Relaxed structures: Ti3NbMn4

The amount of Cd in Ti3NbMn4 was varied, by putting it in place of one Mn atom (next to 4 Nb and 4 Ti) in cells of 32, 16 and 8 atoms. In each cell the atoms and the lattice relaxed.

Ti3NbMn4 (Pmmm), relaxed in HSE06:
{"group": "Pmmm", "cell": {"a": 2.969, "b": 4.246, "c": 8.334}, "sites": [["Mn", "1f", 0.5, 0.5, 0], ["Mn", "1h", 0.5, 0.5, 0.5], ["Mn", "2s", 0.5, 0, 0.2487], ["Nb", "1c", 0, 0, 0.5], ["Ti", "1a", 0, 0, 0], ["Ti", "2r", 0, 0.5, 0.2437]]}

Ti3NbMn4 (Pmmm), relaxed in HISS+SOC:
{"group": "Pmmm", "cell": {"a": 2.983, "b": 4.218, "c": 8.411}, "sites": [["Mn", "1f", 0.5, 0.5, 0], ["Mn", "1h", 0.5, 0.5, 0.5], ["Mn", "2s", 0.5, 0, 0.2503], ["Nb", "1c", 0, 0, 0.5], ["Ti", "1a", 0, 0, 0], ["Ti", "2r", 0, 0.5, 0.2446]]}

Cd substituting for Mn (next to 4 Nb and 4 Ti) in Ti3NbMn4 (Pmmm), 6.25% Cd, spin-polarized, relaxed in PBEsol:
{"group": "Fmmm", "cell": {"a": 8.547, "b": 11.943, "c": 16.701}, "sites": [["Cd", "4b", 0, 0, 0.5], ["Mn", "4a", 0, 0, 0], ["Mn", "8c", 0, 0.25, 0.25], ["Mn", "8h", 0, 0.2488, 0.5], ["Mn", "8i", 0, 0, 0.2504], ["Mn", "16j", 0.25, 0.25, 0.1262], ["Mn", "16n", 0.2486, 0, 0.1263], ["Nb", "16o", 0.2371, 0.1286, 0], ["Ti", "16k", 0.25, 0.1245, 0.25], ["Ti", "16m", 0, 0.1235, 0.1291], ["Ti", "16m", 0, 0.1313, 0.3668]]}

Cd substituting for Mn (next to 4 Nb and 4 Ti) in Ti3NbMn4 (Pmmm), 12.5% Cd, spin-polarized, relaxed in PBEsol:
{"group": "Fmmm", "cell": {"a": 6.033, "b": 8.784, "c": 16.478}, "sites": [["Cd", "4a", 0, 0, 0], ["Mn", "4b", 0, 0, 0.5], ["Mn", "8i", 0, 0, 0.2491], ["Mn", "16m", 0, 0.2497, 0.3735], ["Nb", "8e", 0.25, 0.25, 0], ["Ti", "8f", 0.25, 0.25, 0.25], ["Ti", "16n", 0.2372, 0, 0.3666]]}

Cd substituting for Mn (next to 4 Nb and 4 Ti) in Ti3NbMn4 (Pmmm), 25% Cd, relaxed in PBEsol:
8
Lattice="3.0613 0 0 0 4.5198 0 0 0 8.254" pbc="T T T"
Ti 0 0 0
Mn 1.531 2.26 0
Ti 0 2.26 1.83
Mn 1.531 0 2.032
Nb 0 0 4.127
Cd 1.531 2.26 4.127
Mn 1.531 0 6.222
Ti 0 2.26 6.424

Cd substituting for Mn (next to 4 Nb and 4 Ti) in Ti3NbMn4 (Pmmm), 25% Cd, relaxed in HSE06:
8
Lattice="3.1098 0 0 0 4.4802 0 0 0 8.364" pbc="T T T"
Ti 0 0 0
Mn 1.555 2.24 0
Ti 0 2.24 1.854
Mn 1.555 0 2.092
Nb 0 0 4.182
Cd 1.555 2.24 4.182
Mn 1.555 0 6.272
Ti 0 2.24 6.51

Cd substituting for Mn (next to 4 Nb and 4 Ti) in Ti3NbMn4 (Pmmm), 25% Cd, relaxed in HISS+SOC:
8
Lattice="3.1106 0 0 0 4.4599 0 0 0 8.4155" pbc="T T T"
Ti 0 0 0
Mn 1.555 2.23 0
Ti 0 2.23 1.862
Mn 1.555 0 2.111
Nb 0 0 4.208
Cd 1.555 2.23 4.208
Mn 1.555 0 6.304
Ti 0 2.23 6.553
